Relaxed structures: CaYPtGa

In CaYPtGa, every Ca atom was replaced by Sc or Sr. Each began in the structure of CaYPtGa, and the atoms and the lattice relaxed within its symmetry.

CaYPtGa (Amm2), relaxed in PBEsol (our DFT code):
{"group": "Amm2", "cell": {"a": 4.09, "b": 3.97, "c": 11.278}, "sites": [["Ca", "2a", 0, 0, 0.9996], ["Ga", "2b", 0.5, 0, 0.5827], ["Pt", "2a", 0, 0, 0.7273], ["Y", "2b", 0.5, 0, 0.2913]]}

CaYPtGa (Amm2), relaxed in WC (GPAW):
{"group": "Amm2", "cell": {"a": 4.15, "b": 3.945, "c": 11.216}, "sites": [["Ca", "2a", 0, 0, 0.0008], ["Ga", "2b", 0.5, 0, 0.582], ["Pt", "2a", 0, 0, 0.7269], ["Y", "2b", 0.5, 0, 0.2913]]}

CaYPtGa (Amm2), relaxed in r2SCAN-L (VASP):
{"group": "Amm2", "cell": {"a": 4.138, "b": 4.003, "c": 11.36}, "sites": [["Ca", "2a", 0, 0, 0.0003], ["Ga", "2b", 0.5, 0, 0.5813], ["Pt", "2a", 0, 0, 0.7282], ["Y", "2b", 0.5, 0, 0.2911]]}

CaYPtGa (Amm2), relaxed in r2SCAN+SOC (our DFT code):
{"group": "Amm2", "cell": {"a": 4.11, "b": 4.012, "c": 11.416}, "sites": [["Ca", "2a", 0, 0, 0.0002], ["Ga", "2b", 0.5, 0, 0.5838], ["Pt", "2a", 0, 0, 0.7264], ["Y", "2b", 0.5, 0, 0.2905]]}

CaYPtGa (Amm2), relaxed in HSE06 (our DFT code):
{"group": "Amm2", "cell": {"a": 4.045, "b": 4.048, "c": 11.704}, "sites": [["Ca", "2a", 0, 0, 0.0032], ["Ga", "2b", 0.5, 0, 0.4145], ["Pt", "2a", 0, 0, 0.2716], ["Y", "2b", 0.5, 0, 0.7098]]}

CaYPtGa (Amm2), relaxed in LDA (SIESTA) (doubtful: it relaxed to a cell whose proportions differ from the given one's by over 8%):
{"group": "Amm2", "cell": {"a": 4.234, "b": 3.781, "c": 10.888}, "sites": [["Ca", "2a", 0, 0, 0.0025], ["Ga", "2b", 0.5, 0, 0.5799], ["Pt", "2a", 0, 0, 0.7259], ["Y", "2b", 0.5, 0, 0.2927]]}

ScYPtGa (Amm2), relaxed in PBEsol (our DFT code):
{"group": "Amm2", "cell": {"a": 4.312, "b": 3.557, "c": 10.665}, "sites": [["Ga", "2b", 0.5, 0, 0.5695], ["Pt", "2a", 0, 0, 0.7202], ["Sc", "2a", 0, 0, 0.014], ["Y", "2b", 0.5, 0, 0.2971]]}

ScYPtGa (Amm2), relaxed in WC (GPAW):
{"group": "Amm2", "cell": {"a": 4.304, "b": 3.576, "c": 10.665}, "sites": [["Ga", "2b", 0.5, 0, 0.569], ["Pt", "2a", 0, 0, 0.7217], ["Sc", "2a", 0, 0, 0.0133], ["Y", "2b", 0.5, 0, 0.2969]]}

ScYPtGa (Amm2), relaxed in r2SCAN+SOC (our DFT code):
{"group": "Amm2", "cell": {"a": 4.321, "b": 3.622, "c": 10.753}, "sites": [["Ga", "2b", 0.5, 0, 0.5697], ["Pt", "2a", 0, 0, 0.7197], ["Sc", "2a", 0, 0, 0.0155], ["Y", "2b", 0.5, 0, 0.2961]]}

ScYPtGa (Amm2), relaxed in HSE06 (our DFT code):
{"group": "Amm2", "cell": {"a": 4.361, "b": 3.585, "c": 10.81}, "sites": [["Ga", "2b", 0.5, 0, 0.5705], ["Pt", "2a", 0, 0, 0.7185], ["Sc", "2a", 0, 0, 0.0146], ["Y", "2b", 0.5, 0, 0.2972]]}

ScYPtGa (Amm2), relaxed in LDA (SIESTA):
{"group": "Amm2", "cell": {"a": 4.261, "b": 3.526, "c": 10.529}, "sites": [["Ga", "2b", 0.5, 0, 0.5682], ["Pt", "2a", 0, 0, 0.7231], ["Sc", "2a", 0, 0, 0.0127], ["Y", "2b", 0.5, 0, 0.2969]]}

SrYPtGa (Amm2), relaxed in PBEsol (our DFT code):
{"group": "Amm2", "cell": {"a": 3.995, "b": 4.067, "c": 12.402}, "sites": [["Ga", "2b", 0.5, 0, 0.4024], ["Pt", "2a", 0, 0, 0.2699], ["Sr", "2a", 0, 0, 0.0087], ["Y", "2b", 0.5, 0, 0.7181]]}

SrYPtGa (Amm2), relaxed in WC (GPAW):
{"group": "Amm2", "cell": {"a": 4.03, "b": 4.062, "c": 12.357}, "sites": [["Ga", "2b", 0.5, 0, 0.403], ["Pt", "2a", 0, 0, 0.2695], ["Sr", "2a", 0, 0, 0.0081], ["Y", "2b", 0.5, 0, 0.7185]]}

SrYPtGa (Amm2), relaxed in r2SCAN-L (VASP):
{"group": "Amm2", "cell": {"a": 4.06, "b": 4.105, "c": 12.49}, "sites": [["Ga", "2b", 0.5, 0, 0.4031], ["Pt", "2a", 0, 0, 0.2694], ["Sr", "2a", 0, 0, 0.0076], ["Y", "2b", 0.5, 0, 0.719]]}

SrYPtGa (Amm2), relaxed in r2SCAN+SOC (our DFT code):
{"group": "Amm2", "cell": {"a": 4.018, "b": 4.104, "c": 12.644}, "sites": [["Ga", "2b", 0.5, 0, 0.4006], ["Pt", "2a", 0, 0, 0.2706], ["Sr", "2a", 0, 0, 0.0081], ["Y", "2b", 0.5, 0, 0.7198]]}

SrYPtGa (Amm2), relaxed in HSE06 (our DFT code):
{"group": "Amm2", "cell": {"a": 3.994, "b": 4.098, "c": 12.897}, "sites": [["Ga", "2b", 0.5, 0, 0.3994], ["Pt", "2a", 0, 0, 0.2698], ["Sr", "2a", 0, 0, 0.0106], ["Y", "2b", 0.5, 0, 0.7193]]}

SrYPtGa (Amm2), relaxed in LDA (SIESTA):
{"group": "Amm2", "cell": {"a": 4.025, "b": 4.0, "c": 11.988}, "sites": [["Ga", "2b", 0.5, 0, 0.594], ["Pt", "2a", 0, 0, 0.731], ["Sr", "2a", 0, 0, 0.9928], ["Y", "2b", 0.5, 0, 0.2831]]}

SrYPtGa (Amm2), held on the lattice of CaYPtGa, relaxed in r2SCAN (our DFT code):
{"group": "Amm2", "cell": {"a": 4.088, "b": 4.024, "c": 11.49}, "sites": [["Ga", "2b", 0.5, 0, 0.5891], ["Pt", "2a", 0, 0, 0.7281], ["Sr", "2a", 0, 0, 0.9967], ["Y", "2b", 0.5, 0, 0.287]]}

SrYPtGa (Amm2), held on the lattice of CaYPtGa, relaxed in PBEsol (our DFT code):
{"group": "Amm2", "cell": {"a": 4.091, "b": 3.969, "c": 11.278}, "sites": [["Ga", "2b", 0.5, 0, 0.5878], ["Pt", "2a", 0, 0, 0.728], ["Sr", "2a", 0, 0, 0.9969], ["Y", "2b", 0.5, 0, 0.2882]]}

SrYPtGa (Amm2), held on the lattice of CaYPtGa, relaxed in WC (GPAW):
{"group": "Amm2", "cell": {"a": 4.148, "b": 3.947, "c": 11.216}, "sites": [["Ga", "2b", 0.5, 0, 0.5869], ["Pt", "2a", 0, 0, 0.7278], ["Sr", "2a", 0, 0, 0.9978], ["Y", "2b", 0.5, 0, 0.2884]]}

SrYPtGa (Amm2), held on the lattice of CaYPtGa, relaxed in r2SCAN+SOC (our DFT code):
{"group": "Amm2", "cell": {"a": 4.11, "b": 4.012, "c": 11.416}, "sites": [["Ga", "2b", 0.5, 0, 0.5892], ["Pt", "2a", 0, 0, 0.7273], ["Sr", "2a", 0, 0, 0.9972], ["Y", "2b", 0.5, 0, 0.2872]]}

SrYPtGa (Amm2), held on the lattice of CaYPtGa, relaxed in HSE06 (our DFT code):
{"group": "Amm2", "cell": {"a": 4.045, "b": 4.047, "c": 11.704}, "sites": [["Ga", "2b", 0.5, 0, 0.4092], ["Pt", "2a", 0, 0, 0.2714], ["Sr", "2a", 0, 0, 0.0054], ["Y", "2b", 0.5, 0, 0.7131]]}

SrYPtGa (Amm2), held on the lattice of CaYPtGa, relaxed in LDA (SIESTA) (doubtful: it relaxed to a cell whose proportions differ from the given one's by over 8%):
{"group": "Amm2", "cell": {"a": 4.233, "b": 3.781, "c": 10.888}, "sites": [["Ga", "2b", 0.5, 0, 0.5846], ["Pt", "2a", 0, 0, 0.7267], ["Sr", "2a", 0, 0, 0.9988], ["Y", "2b", 0.5, 0, 0.2908]]}
